Relaxed structures: LiNaBi2Se4

In LiNaBi2Se4, every Se atom was replaced by S or Te. Each began in the structure of LiNaBi2Se4, and the atoms and the lattice relaxed within its symmetry.

LiNaBi2Se4 (P2/m), relaxed in PBEsol (VASP):
{"group": "P2/m", "cell": {"a": 7.157, "b": 4.133, "c": 7.164, "beta": 109.4}, "sites": [["Bi", "1f", 0, 0.5, 0.5], ["Bi", "1g", 0.5, 0, 0.5], ["Li", "1a", 0, 0, 0], ["Na", "1e", 0.5, 0.5, 0], ["Se", "2m", 0.2449, 0, 0.7512], ["Se", "2n", 0.2435, 0.5, 0.2456]]}

LiNaBi2S4 (P2/m), held on the lattice of LiNaBi2Se4, relaxed in PBEsol (VASP):
{"group": "P2/m", "cell": {"a": 7.157, "b": 4.133, "c": 7.164, "beta": 109.39}, "sites": [["Bi", "1f", 0, 0.5, 0.5], ["Bi", "1g", 0.5, 0, 0.5], ["Li", "1a", 0, 0, 0], ["Na", "1e", 0.5, 0.5, 0], ["S", "2m", 0.2414, 0, 0.7346], ["S", "2n", 0.2514, 0.5, 0.2632]]}
